Relaxed structures from a DFT study of Sn on B's site in BN (F-43m)

They can include metastable forms and reference structures, such as a clean host or a free molecule. Learned potentials proposed many of the starting structures, and made any amorphous part.

A periodic cell (B63N64Sn, charge +1), relaxed in r2SCAN:
128
Lattice="-7.2194 0 7.2194 0 7.2194 7.2194 -7.2194 7.2194 0" pbc="T T T"
B -3.61 3.609 0.001
B -3.616 1.809 1.81
B -5.41 3.603 1.81
B -1.809 3.615 1.81
B -3.604 5.409 1.81
N -2.708 2.707 2.707
N -4.512 4.511 2.707
N -6.319 6.318 2.709
N -8.12 8.119 2.709
B -5.41 1.808 3.605
B -1.809 1.809 3.617
B -7.219 3.61 3.61
B -3.61 3.609 3.611
B -9.029 5.409 3.626
B -5.41 5.409 3.617
B -1.809 5.41 3.605
B -10.829 7.219 3.61
B -7.219 7.219 3.62
B -3.61 7.219 3.611
B -5.41 9.028 3.626
B -7.219 10.828 3.61
N -4.512 2.707 4.511
N -6.315 4.512 4.512
N -2.707 4.511 4.511
N -8.122 6.316 4.513
N -4.512 6.315 4.512
N -9.926 8.123 4.512
N -6.316 8.122 4.513
N -8.123 9.925 4.512
B -3.604 1.808 5.411
B -9.029 3.625 5.411
B -5.41 3.615 5.412
B -1.809 3.603 5.412
B -10.813 5.409 5.411
B -7.217 5.416 5.417
B -3.615 5.41 5.411
B -9.022 7.221 5.417
B -5.416 7.217 5.417
B -7.221 9.022 5.417
B -3.626 9.029 5.41
B -5.409 10.812 5.41
N -6.319 2.709 6.319
N -8.122 4.514 6.316
N -4.513 4.512 6.314
N -9.924 6.316 6.316
N -6.317 6.317 6.316
N -2.709 6.319 6.318
N -11.729 8.119 6.318
N -8.121 8.121 6.316
N -4.514 8.122 6.316
N -9.926 9.925 6.314
N -6.316 9.924 6.315
N -8.119 11.728 6.318
B -7.22 3.619 7.221
B -9.023 5.416 7.223
B -5.416 5.416 7.218
B -10.819 7.218 7.22
B -7.219 7.219 7.22
B -3.619 7.219 7.22
B -9.022 9.022 7.218
B -5.416 9.022 7.222
B -12.571 9.087 7.24
B -10.829 10.828 7.22
B -7.219 10.818 7.22
B -9.087 12.57 7.239
N -8.12 2.71 8.119
N -9.926 4.512 8.123
N -6.317 4.514 8.121
N -11.729 6.318 8.119
N -8.121 6.317 8.12
N -4.514 6.316 8.121
N -9.924 8.121 8.121
N -6.317 8.121 8.12
N -2.71 8.12 8.119
N -8.122 9.924 8.121
N -4.513 9.925 8.123
N -11.701 9.957 8.123
N -9.957 11.7 8.123
N -6.319 11.728 8.119
N -13.357 8.301 8.303
N -8.301 13.356 8.304
B -5.41 3.624 9.03
B -7.222 5.416 9.023
B -3.625 5.41 9.03
B -9.022 7.217 9.023
B -5.416 7.221 9.023
B -10.814 9.028 9.03
B -7.217 9.022 9.023
B -9.029 10.813 9.03
B -12.571 7.237 9.088
B -14.42 9.086 9.088
B -7.237 12.571 9.088
B -9.086 14.42 9.088
N -8.124 4.512 9.925
N -9.926 6.314 9.925
N -6.316 6.316 9.923
N -8.122 8.122 9.923
N -4.513 8.123 9.925
N -9.927 9.926 9.925
N -6.315 9.925 9.925
N -11.731 11.731 9.925
N -11.7 8.123 9.956
N -13.534 9.957 9.957
N -8.124 11.7 9.957
N -9.958 13.533 9.956
B -5.41 5.409 10.814
B -7.219 7.219 10.82
B -9.029 9.029 10.814
B -10.829 10.829 10.829
N -8.119 6.319 11.728
N -9.958 8.124 11.699
N -6.319 8.119 11.728
N -11.731 9.926 11.73
N -8.125 9.957 11.699
N -13.533 11.7 11.699
N -9.926 11.731 11.73
N -11.7 13.533 11.699
B -9.088 7.239 12.571
B -7.24 9.088 12.572
B -14.418 12.569 12.572
B -12.57 14.418 12.571
N -8.305 8.306 13.355
N -13.353 13.351 13.355
N -9.958 9.958 13.532
N -11.7 11.699 13.532
Sn -7.219 7.219 14.434
B -9.087 9.087 14.421
B -12.571 12.57 14.421

A periodic cell (B63N64Sn, charge -1), relaxed in r2SCAN:
128
Lattice="-7.2194 0 7.2194 0 7.2194 7.2194 -7.2194 7.2194 0" pbc="T T T"
B -1.806 3.612 1.811
B -3.609 5.414 1.811
B -7.252 5.362 1.901
B -9.076 7.188 1.901
N -2.71 2.706 2.704
N -4.514 4.51 2.704
N -6.317 6.313 2.721
N -8.127 8.122 2.721
B -1.805 1.809 3.613
B -3.612 3.609 3.61
B 0 3.605 3.605
B -5.411 5.414 3.612
B -7.223 7.216 3.615
B -3.617 7.22 3.604
B -5.417 9.023 3.611
N -4.514 2.706 4.508
N -6.317 4.511 4.511
N -2.71 4.51 4.509
N -8.126 6.313 4.513
N -4.519 6.315 4.506
N -9.928 8.122 4.511
N -6.32 8.119 4.512
N -8.124 9.921 4.506
B -3.61 1.81 5.417
B -7.252 1.893 5.363
B -5.41 3.61 5.417
B -7.221 5.412 5.415
B -3.63 5.415 5.419
B -0.008 5.394 5.398
B -12.542 7.188 5.363
B -9.026 7.219 5.415
B -5.415 7.216 5.414
B -1.83 7.217 5.392
B -7.223 9.024 5.415
B -3.626 9.025 5.405
B -9.023 10.811 5.42
B -5.414 10.815 5.405
N -6.32 2.719 6.311
N -8.127 4.513 6.311
N -4.518 4.507 6.314
N -9.925 6.313 6.311
N -6.321 6.315 6.314
N -2.75 6.314 6.31
N -11.719 8.121 6.311
N -8.124 8.119 6.314
N -4.519 8.123 6.312
N -9.932 9.922 6.314
N -6.316 9.921 6.312
N -8.126 11.687 6.312
Sn -0.128 7.093 7.098
B -9.077 1.889 7.19
B -7.224 3.613 7.216
B -3.616 3.605 7.221
B -12.545 5.362 7.189
B -9.026 5.413 7.218
B -5.413 5.413 7.216
B -1.822 5.397 7.209
B -10.826 7.216 7.216
B -7.222 7.217 7.217
B -3.623 7.211 7.211
B -9.026 9.026 7.216
B -5.417 9.023 7.216
B -12.603 9.055 7.227
B -7.229 10.817 7.212
B -3.614 10.825 7.212
N -8.127 2.719 8.12
N -9.928 4.511 8.121
N -6.32 4.512 8.118
N -11.719 6.313 8.121
N -8.124 6.315 8.118
N -4.519 6.314 8.121
N -9.927 8.12 8.118
N -6.32 8.119 8.117
N -2.705 8.116 8.114
N -11.721 9.938 8.118
N -8.126 9.921 8.122
N -4.515 9.924 8.12
N -9.959 11.701 8.122
N -6.324 11.736 8.114
N -13.424 8.235 8.237
N -8.302 13.356 8.429
B -5.416 3.61 9.025
B -7.223 5.413 9.026
B -3.626 5.404 9.029
B -9.026 7.216 9.026
B -5.415 7.216 9.025
B -10.829 9.023 9.024
B -7.224 9.024 9.025
B -3.613 9.022 9.023
B -9.035 10.814 9.029
B -5.418 10.828 9.023
B -12.605 7.226 9.057
B -14.432 9.053 9.057
N -8.124 4.507 9.92
N -9.932 6.315 9.919
N -6.316 6.314 9.918
N -11.721 8.119 9.937
N -8.126 8.123 9.918
N -4.515 8.123 9.921
N -13.541 9.938 9.937
N -9.937 9.921 9.918
N -6.317 9.925 9.921
N -11.738 11.722 9.919
N -8.129 11.682 9.967
N -9.976 13.53 9.967
B -9.022 5.417 10.811
B -5.411 5.405 10.812
B -7.229 7.212 10.815
B -3.616 7.211 10.823
B -9.034 9.028 10.811
B -5.416 9.023 10.825
B -10.838 10.821 10.821
B -7.228 10.823 10.824
B -9.036 12.623 10.838
N -8.125 6.316 11.69
N -9.96 8.124 11.696
N -6.322 8.117 11.73
N -11.738 9.921 11.722
N -8.129 9.966 11.683
N -13.534 11.701 11.698
N -9.932 11.726 11.726
N -11.691 13.53 11.682
B -9.037 10.84 12.624
B -10.818 12.622 12.624
N -8.304 8.414 13.351
N -13.236 13.356 13.352
N -9.974 9.966 13.528
N -11.691 11.683 13.528

A periodic cell (B63N64Sn, atomic moments summing to 0.4 μB), relaxed in r2SCAN:
128
Lattice="-7.2194 0 7.2194 0 7.2194 7.2194 -7.2194 7.2194 0" pbc="T T T"
B -3.61 3.609 0.003
Sn -7.222 7.217 0.015
N -2.708 2.707 2.706
N -4.512 4.512 2.706
N -6.318 6.319 2.711
N -8.12 8.119 2.711
B -5.411 1.809 3.608
B -7.22 3.61 3.613
B -3.61 3.609 3.613
B -9.029 5.409 3.629
B -5.411 5.41 3.621
B -1.809 5.409 3.607
B -10.829 7.219 3.613
B -7.219 7.219 3.625
B -3.61 7.219 3.613
B -9.027 9.028 3.621
B -5.409 9.029 3.629
B -7.219 10.828 3.613
N -4.511 2.707 4.51
N -6.315 4.511 4.512
N -2.708 4.511 4.51
N -8.123 6.316 4.514
N -4.512 6.314 4.512
N -9.926 8.123 4.512
N -6.316 8.122 4.514
N -8.123 9.927 4.511
B -3.604 1.808 5.408
B -9.029 3.623 5.407
B -5.412 3.613 5.409
B -1.807 3.605 5.409
B -10.814 5.409 5.407
B -7.218 5.414 5.414
B -3.615 5.41 5.408
B -9.023 7.221 5.414
B -5.416 7.217 5.414
B -7.221 9.023 5.414
B -3.624 9.029 5.407
B -5.409 10.815 5.407
N -6.319 2.708 6.319
N -8.122 4.513 6.315
N -4.513 4.511 6.314
N -9.924 6.316 6.315
N -6.317 6.316 6.316
N -2.712 6.318 6.317
N -11.728 8.12 6.318
N -8.121 8.122 6.316
N -4.515 8.122 6.315
N -9.926 9.926 6.314
N -6.316 9.925 6.315
N -8.12 11.729 6.318
B -7.22 3.618 7.224
B -9.023 5.414 7.225
B -5.415 5.414 7.221
B -10.818 7.218 7.224
B -7.219 7.219 7.222
B -3.621 7.219 7.224
B -9.023 9.024 7.221
B -5.416 9.023 7.224
B -12.568 9.088 7.245
B -10.829 10.829 7.224
B -7.218 10.82 7.224
B -9.089 12.569 7.245
N -8.119 2.71 8.118
N -9.926 4.511 8.122
N -6.316 4.513 8.121
N -11.725 6.319 8.119
N -8.121 6.316 8.12
N -4.515 6.316 8.121
N -9.923 8.122 8.121
N -6.317 8.121 8.12
N -2.713 8.119 8.119
N -8.123 9.924 8.121
N -4.513 9.927 8.121
N -11.698 9.959 8.124
N -9.959 11.699 8.123
N -6.319 11.727 8.118
N -13.345 8.311 8.306
N -8.312 13.348 8.305
B -9.026 3.614 9.024
B -5.409 3.624 9.027
B -10.822 5.41 9.025
B -7.222 5.414 9.021
B -3.626 5.408 9.027
B -9.023 7.216 9.021
B -5.415 7.221 9.021
B -10.813 9.029 9.027
B -7.217 9.024 9.021
B -3.617 9.028 9.025
B -9.03 10.814 9.027
B -5.412 10.823 9.025
B -12.572 7.238 9.083
B -14.42 9.085 9.084
B -7.237 12.573 9.083
B -9.085 14.419 9.083
N -8.123 4.511 9.925
N -9.925 6.314 9.925
N -6.316 6.315 9.922
N -8.122 8.122 9.922
N -4.513 8.124 9.925
N -9.926 9.926 9.926
N -6.315 9.926 9.925
N -11.731 11.731 9.926
N -11.699 8.123 9.958
N -13.533 9.958 9.958
N -8.124 11.699 9.958
N -9.959 13.534 9.958
B -5.408 5.408 10.818
B -7.219 7.219 10.822
B -9.03 9.029 10.818
B -10.829 10.829 10.834
N -8.12 6.318 11.724
N -9.958 8.124 11.699
N -6.319 8.119 11.724
N -11.731 9.926 11.731
N -8.125 9.957 11.699
N -13.533 11.7 11.699
N -9.926 11.731 11.731
N -11.7 13.533 11.699
B -9.085 7.238 12.568
B -7.239 9.084 12.568
B -14.42 12.573 12.568
B -12.572 14.419 12.568
N -8.301 8.299 13.349
N -13.357 13.358 13.349
N -9.957 9.955 13.533
N -11.701 11.702 13.533
B -9.083 9.081 14.426
B -12.575 12.576 14.426

A periodic cell (B139N140Sn, charge +1), relaxed in r2SCAN:
280
Lattice="0 -10.829 -7.2194 10.829 7.2194 0 7.2194 0 10.829" pbc="T T T"
N 2.754 -8.078 -6.311
N 1.088 -9.741 -6.131
N 9.741 -4.696 -6.133
B 3.636 -9.015 -5.401
B 1.819 -7.193 -5.405
B 5.415 -7.22 -5.411
B 7.194 -5.424 -5.402
B 8.953 -3.629 -5.346
B 10.849 -1.733 -5.344
N 2.751 -9.921 -4.465
N 0.908 -8.075 -4.468
N 4.521 -8.118 -4.503
N 2.717 -6.308 -4.509
N 6.31 -6.321 -4.504
N 4.517 -4.51 -4.513
N 8.077 -4.516 -4.467
N 6.316 -2.704 -4.512
N 9.925 -2.707 -4.508
B 1.814 -9.01 -3.583
B 3.615 -7.215 -3.605
B 7.217 -7.224 -3.602
B 1.809 -5.414 -3.61
B 5.412 -5.413 -3.605
B 9.012 -5.425 -3.583
B 3.617 -3.612 -3.614
B 7.197 -3.607 -3.588
B 10.825 -3.608 -3.598
B 9.016 -1.796 -3.6
B 10.828 0.025 -3.586
N 2.711 -8.112 -2.698
N 6.319 -8.123 -2.702
N 4.513 -6.316 -2.706
N 8.117 -6.322 -2.697
N 2.716 -4.519 -2.712
N 6.309 -4.509 -2.698
N 9.923 -4.512 -2.703
N 4.523 -2.712 -2.712
N 8.117 -2.703 -2.702
N 11.728 -2.703 -2.706
N 6.316 -0.902 -2.707
N 9.922 -0.896 -2.702
N 8.117 0.902 -2.707
N 11.731 0.917 -2.696
B 3.609 -9.02 -1.804
B 5.416 -7.214 -1.808
B 3.615 -5.417 -1.804
B 7.216 -5.41 -1.803
B 10.83 -5.415 -1.802
B 1.817 -3.635 -1.814
B 5.416 -3.613 -1.8
B 9.021 -3.605 -1.8
B 12.629 -3.609 -1.807
B 3.637 -1.818 -1.816
B 7.217 -1.801 -1.8
B 10.824 -1.799 -1.801
B 5.418 0.001 -1.806
B 9.018 0.002 -1.8
B 12.632 0.008 -1.798
B 7.216 1.802 -1.807
B 10.826 1.808 -1.8
N 1.087 -1.09 -1.087
N 4.508 -8.113 -0.909
N 8.126 -8.122 -0.904
N 2.706 -6.312 -0.901
N 6.32 -6.307 -0.911
N 9.927 -6.317 -0.903
N 4.521 -4.521 -0.899
N 8.122 -4.509 -0.903
N 11.73 -4.511 -0.904
N 2.752 -2.752 -0.907
N 6.317 -2.707 -0.9
N 9.925 -2.704 -0.902
N 13.524 -2.705 -0.915
N 4.517 -0.906 -0.903
N 8.118 -0.901 -0.899
N 11.726 -0.897 -0.903
N 6.315 0.901 -0.902
N 9.922 0.904 -0.9
N 8.116 2.702 -0.903
N 11.731 2.707 -0.9
N 9.926 4.505 -0.9
B 5.405 -9.012 -0.025
B 3.605 -7.212 -0.003
B 7.222 -7.198 -0.022
B 5.42 -5.413 -0.004
B 9.028 -5.41 -0.002
B 12.631 -5.416 -0.004
B 3.631 -3.632 0.002
B 7.221 -3.608 0.002
B 10.828 -3.607 -0.002
B 14.415 -3.609 -0.025
B 1.874 -1.877 -0.02
B 5.42 -1.808 0.004
B 9.023 -1.802 0.002
B 12.625 -1.801 -0.007
B 3.622 -0.004 0.002
B 7.217 -0.001 0.003
B 10.824 0.003 0.001
B 5.412 1.8 0
B 9.018 1.8 0.001
B 12.633 1.804 0.004
B 7.195 3.586 0
B 10.826 3.598 0.003
B 8.952 5.344 0.021
Sn 10.825 7.218 0
N 6.313 -8.077 0.858
N 4.507 -6.306 0.898
N 8.126 -6.311 0.897
N 11.731 -6.317 0.898
N 2.707 -4.513 0.906
N 6.319 -4.512 0.902
N 9.928 -4.508 0.899
N 13.531 -4.513 0.896
N 4.518 -2.712 0.907
N 8.123 -2.706 0.903
N 11.73 -2.704 0.899
N 15.296 -2.7 0.856
N 2.712 -0.904 0.903
N 6.317 -0.904 0.906
N 9.925 -0.901 0.903
N 13.525 -0.894 0.895
N 4.513 0.899 0.906
N 8.118 0.901 0.906
N 11.726 0.905 0.903
N 6.304 2.695 0.905
N 9.921 2.703 0.906
N 8.075 4.467 0.909
N 11.727 4.507 0.904
B 7.199 -8.955 1.733
B 16.173 -3.589 1.732
B 5.404 -7.192 1.792
B 9.033 -7.21 1.796
B 7.224 -5.41 1.802
B 10.832 -5.41 1.798
B 5.419 -3.612 1.809
B 9.027 -3.607 1.803
B 12.629 -3.608 1.798
B 3.619 -1.813 1.814
B 7.222 -1.806 1.807
B 10.828 -1.803 1.803
B 14.412 -1.791 1.79
B 5.418 -0.005 1.81
B 9.023 -0.001 1.807
B 12.625 0.006 1.803
B 7.213 1.796 1.809
B 10.826 1.802 1.809
B 14.434 1.809 1.807
B 9.01 3.583 1.818
B 12.637 3.601 1.813
B 1.875 0.021 1.877
B 10.806 5.345 1.876
N 6.132 -9.742 2.521
N 8.122 -8.117 2.706
N 6.317 -6.312 2.704
N 9.933 -6.312 2.703
N 4.512 -4.513 2.708
N 8.126 -4.512 2.705
N 11.734 -4.51 2.702
N 15.334 -4.51 2.707
N 6.321 -2.71 2.709
N 9.928 -2.706 2.706
N 13.532 -2.703 2.701
N 4.517 -0.907 2.714
N 8.123 -0.904 2.709
N 11.73 -0.9 2.705
N 15.298 -0.857 2.698
N 6.316 0.897 2.713
N 9.925 0.901 2.709
N 13.524 0.914 2.707
N 8.114 2.696 2.716
N 11.727 2.706 2.712
N 13.536 4.509 2.71
N 11.728 6.319 2.714
N 9.918 4.469 2.753
B 9.096 -8.954 3.63
B 7.221 -7.207 3.606
B 10.854 -7.196 3.609
B 5.414 -5.411 3.61
B 9.03 -5.411 3.605
B 12.637 -5.409 3.606
B 7.223 -3.612 3.609
B 10.832 -3.609 3.604
B 14.427 -3.606 3.607
B 5.419 -1.811 3.612
B 9.026 -1.807 3.608
B 12.631 -1.801 3.607
B 16.174 -1.733 3.586
B 3.633 -0.001 3.634
B 7.221 -0.006 3.612
B 10.829 0 3.609
B 14.417 0.024 3.606
B 5.421 1.803 3.618
B 9.023 1.796 3.616
B 12.629 1.807 3.61
B 10.825 3.588 3.633
B 14.44 3.606 3.613
B 12.639 5.407 3.619
N 8.126 -6.316 4.508
N 11.746 -6.305 4.512
N 6.318 -4.514 4.51
N 9.932 -4.513 4.507
N 13.536 -4.509 4.512
N 4.512 -2.712 4.511
N 8.125 -2.711 4.51
N 11.734 -2.707 4.507
N 15.336 -2.706 4.508
N 6.319 -0.907 4.514
N 9.929 -0.904 4.511
N 13.535 -0.897 4.508
N 17.148 -0.895 4.508
N 4.524 0.902 4.526
N 8.122 0.897 4.515
N 11.731 0.902 4.512
N 15.337 0.907 4.512
N 9.926 2.694 4.524
N 13.535 2.706 4.513
N 11.731 4.508 4.517
N 13.538 6.314 4.516
B 7.22 -5.417 5.409
B 10.837 -5.408 5.413
B 5.413 -3.613 5.412
B 9.028 -3.616 5.405
B 12.634 -3.606 5.413
B 7.221 -1.811 5.41
B 10.835 -1.806 5.406
B 14.431 -1.796 5.417
B 5.42 -0.003 5.417
B 9.028 -0.003 5.412
B 12.636 0.001 5.409
B 16.236 0.01 5.42
B 7.223 1.804 5.414
B 10.83 1.799 5.417
B 14.437 1.807 5.416
B 9.026 3.605 5.418
B 12.635 3.607 5.416
B 14.439 5.408 5.414
N 8.124 -4.524 6.304
N 6.316 -2.713 6.311
N 9.935 -2.715 6.305
N 8.126 -0.908 6.312
N 11.743 -0.903 6.304
N 15.338 -0.9 6.317
N 6.32 0.902 6.317
N 9.932 0.898 6.316
N 13.535 0.903 6.315
N 17.143 0.907 6.319
N 11.732 2.706 6.316
N 15.339 2.707 6.316
N 13.536 4.51 6.317
N 15.339 6.313 6.313
B 7.22 -3.634 7.196
B 9.038 -1.819 7.192
B 12.638 -1.803 7.215
B 7.223 -0.003 7.207
B 10.853 -0.004 7.197
B 14.435 0.003 7.221
B 9.033 1.807 7.211
B 12.636 1.806 7.217
B 16.237 1.805 7.219
B 10.832 3.611 7.215
B 14.436 3.607 7.217
B 16.237 5.406 7.209
N 8.129 -2.754 8.077
N 6.319 -0.903 8.115
N 9.972 -0.912 8.078
N 8.123 0.898 8.117
N 11.736 0.902 8.118
N 9.929 2.707 8.119
N 13.536 2.706 8.119
N 17.142 2.703 8.119
N 15.339 4.51 8.12
B 7.24 -1.877 8.954
B 9.096 -0.024 8.954
B 10.839 1.81 9.017
B 12.634 3.61 9.018
B 16.235 3.6 9.018
B 14.429 5.408 9.015
N 9.934 0.899 9.928
N 11.736 2.709 9.924
N 13.532 4.51 9.923

A periodic cell (B63N64Sn, charge +1), relaxed in HSE06:
128
Lattice="-7.2194 0 7.2194 0 7.2194 7.2194 -7.2194 7.2194 0" pbc="T T T"
B -3.61 3.609 0.001
B -3.616 1.809 1.81
B -5.41 3.603 1.81
B -1.809 3.615 1.81
B -3.604 5.409 1.81
N -2.708 2.707 2.707
N -4.512 4.511 2.707
N -6.319 6.318 2.709
N -8.12 8.119 2.709
B -5.41 1.808 3.605
B -1.809 1.809 3.617
B -7.219 3.61 3.61
B -3.61 3.609 3.611
B -9.029 5.409 3.626
B -5.41 5.409 3.617
B -1.809 5.41 3.605
B -10.829 7.219 3.61
B -7.219 7.219 3.62
B -3.61 7.219 3.611
B -5.41 9.028 3.626
B -7.219 10.828 3.61
N -4.512 2.707 4.511
N -6.315 4.512 4.512
N -2.707 4.511 4.511
N -8.122 6.316 4.513
N -4.512 6.315 4.512
N -9.926 8.123 4.512
N -6.316 8.122 4.513
N -8.123 9.925 4.512
B -3.604 1.808 5.411
B -9.029 3.625 5.411
B -5.41 3.615 5.412
B -1.809 3.603 5.412
B -10.813 5.409 5.411
B -7.217 5.416 5.417
B -3.615 5.41 5.411
B -9.022 7.221 5.417
B -5.416 7.217 5.417
B -7.221 9.022 5.417
B -3.626 9.029 5.41
B -5.409 10.812 5.41
N -6.319 2.709 6.319
N -8.122 4.514 6.316
N -4.513 4.512 6.314
N -9.924 6.316 6.316
N -6.317 6.317 6.316
N -2.709 6.319 6.318
N -11.729 8.119 6.318
N -8.121 8.121 6.316
N -4.514 8.122 6.316
N -9.926 9.925 6.314
N -6.316 9.924 6.315
N -8.119 11.728 6.318
B -7.22 3.619 7.221
B -9.023 5.416 7.223
B -5.416 5.416 7.218
B -10.819 7.218 7.22
B -7.219 7.219 7.22
B -3.619 7.219 7.22
B -9.022 9.022 7.218
B -5.416 9.022 7.222
B -12.571 9.087 7.24
B -10.829 10.828 7.22
B -7.219 10.818 7.22
B -9.087 12.57 7.239
N -8.12 2.71 8.119
N -9.926 4.512 8.123
N -6.317 4.514 8.121
N -11.729 6.318 8.119
N -8.121 6.317 8.12
N -4.514 6.316 8.121
N -9.924 8.121 8.121
N -6.317 8.121 8.12
N -2.71 8.12 8.119
N -8.122 9.924 8.121
N -4.513 9.925 8.123
N -11.701 9.957 8.123
N -9.957 11.7 8.123
N -6.319 11.728 8.119
N -13.357 8.301 8.303
N -8.301 13.356 8.304
B -5.41 3.624 9.03
B -7.222 5.416 9.023
B -3.625 5.41 9.03
B -9.022 7.217 9.023
B -5.416 7.221 9.023
B -10.814 9.028 9.03
B -7.217 9.022 9.023
B -9.029 10.813 9.03
B -12.571 7.237 9.088
B -14.42 9.086 9.088
B -7.237 12.571 9.088
B -9.086 14.42 9.088
N -8.124 4.512 9.925
N -9.926 6.314 9.925
N -6.316 6.316 9.923
N -8.122 8.122 9.923
N -4.513 8.123 9.925
N -9.927 9.926 9.925
N -6.315 9.925 9.925
N -11.731 11.731 9.925
N -11.7 8.123 9.956
N -13.534 9.957 9.957
N -8.124 11.7 9.957
N -9.958 13.533 9.956
B -5.41 5.409 10.814
B -7.219 7.219 10.82
B -9.029 9.029 10.814
B -10.829 10.829 10.829
N -8.119 6.319 11.728
N -9.958 8.124 11.699
N -6.319 8.119 11.728
N -11.731 9.926 11.73
N -8.125 9.957 11.699
N -13.533 11.7 11.699
N -9.926 11.731 11.73
N -11.7 13.533 11.699
B -9.088 7.239 12.571
B -7.24 9.088 12.572
B -14.418 12.569 12.572
B -12.57 14.418 12.571
N -8.305 8.306 13.355
N -13.353 13.351 13.355
N -9.958 9.958 13.532
N -11.7 11.699 13.532
Sn -7.219 7.219 14.434
B -9.087 9.087 14.421
B -12.571 12.57 14.421

A periodic cell (B63N64Sn, net moment 1 μB), relaxed in HSE06:
128
Lattice="-7.2194 0 7.2194 0 7.2194 7.2194 -7.2194 7.2194 0" pbc="T T T"
Sn -0.065 0.069 0.068
B -3.602 5.408 1.806
N -2.704 2.703 2.703
N -4.51 4.509 2.705
N -6.319 6.318 2.704
N -8.117 8.116 2.721
B -5.409 1.804 3.605
B -7.222 3.61 3.612
B -3.607 3.605 3.608
B -9.031 5.407 3.627
B -5.411 5.41 3.613
B -1.805 5.408 3.605
B -7.221 7.22 3.62
B -3.611 7.22 3.612
B -9.021 9.021 3.619
B -5.408 9.03 3.626
B -7.217 10.829 3.613
N -4.51 2.705 4.509
N -6.314 4.511 4.511
N -2.706 4.509 4.509
N -8.122 6.313 4.514
N -4.512 6.313 4.511
N -9.926 8.12 4.512
N -6.314 8.121 4.513
N -8.121 9.925 4.512
B -9.031 3.625 5.409
B -5.411 3.61 5.412
B -10.821 5.411 5.413
B -7.218 5.413 5.415
B -3.612 5.41 5.412
B -9.021 7.219 5.414
B -5.414 7.217 5.414
B -10.822 9.023 5.41
B -7.22 9.021 5.414
B -3.626 9.03 5.409
B -9.024 10.821 5.41
B -5.412 10.821 5.413
N -6.319 2.705 6.318
N -8.122 4.514 6.314
N -4.512 4.511 6.313
N -9.923 6.315 6.315
N -6.317 6.316 6.316
N -2.706 6.318 6.317
N -11.721 8.121 6.316
N -8.12 8.12 6.316
N -4.515 8.121 6.313
N -9.924 9.923 6.313
N -6.316 9.922 6.315
N -8.122 11.72 6.317
B -7.221 3.617 7.222
B -3.612 3.611 7.223
B -9.022 5.413 7.221
B -5.413 5.412 7.22
B -10.819 7.218 7.221
B -7.218 7.217 7.22
B -3.619 7.22 7.223
B -9.022 9.021 7.219
B -5.414 9.021 7.221
B -12.552 9.081 7.247
B -7.219 10.818 7.22
B -3.611 10.829 7.218
B -9.082 12.552 7.247
N -8.116 2.721 8.116
N -9.926 4.511 8.12
N -6.314 4.514 8.121
N -11.72 6.316 8.121
N -8.12 6.316 8.119
N -4.515 6.313 8.121
N -9.923 8.122 8.122
N -6.317 8.12 8.119
N -2.723 8.115 8.116
N -8.123 9.922 8.122
N -4.513 9.925 8.12
N -11.692 9.965 8.124
N -9.966 11.692 8.124
N -6.317 11.72 8.121
N -13.286 8.306 8.306
N -8.308 13.286 8.306
B -9.02 3.615 9.022
B -5.407 3.625 9.031
B -7.22 5.412 9.022
B -3.627 5.407 9.031
B -9.022 7.216 9.023
B -5.413 7.219 9.023
B -10.815 9.03 9.031
B -7.217 9.021 9.023
B -3.617 9.02 9.022
B -9.031 10.814 9.031
B -5.409 10.821 9.025
B -12.554 7.243 9.082
B -14.422 9.065 9.067
B -7.244 12.555 9.082
B -9.066 14.421 9.068
N -8.121 4.511 9.925
N -9.924 6.313 9.924
N -6.316 6.315 9.922
N -8.123 8.122 9.922
N -4.513 8.12 9.925
N -9.928 9.927 9.927
N -6.314 9.924 9.924
N -11.734 11.733 9.931
N -11.692 8.123 9.965
N -13.531 9.957 9.957
N -8.125 11.692 9.965
N -9.959 13.531 9.957
B -5.412 5.411 10.823
B -7.219 7.218 10.821
B -9.031 9.031 10.815
B -10.833 10.831 10.834
B -10.831 14.436 10.832
N -8.122 6.316 11.72
N -9.967 8.124 11.691
N -6.317 8.121 11.72
N -11.734 9.93 11.733
N -8.126 9.966 11.691
N -13.536 11.71 11.71
N -9.931 11.733 11.733
N -11.711 13.535 11.71
B -9.082 7.244 12.553
B -7.245 9.081 12.554
B -14.425 12.588 12.59
B -12.589 14.424 12.59
N -8.309 8.308 13.284
N -13.395 13.394 13.396
N -9.958 9.957 13.53
N -11.71 11.71 13.536
B -9.066 9.065 14.423
B -12.59 12.589 14.426
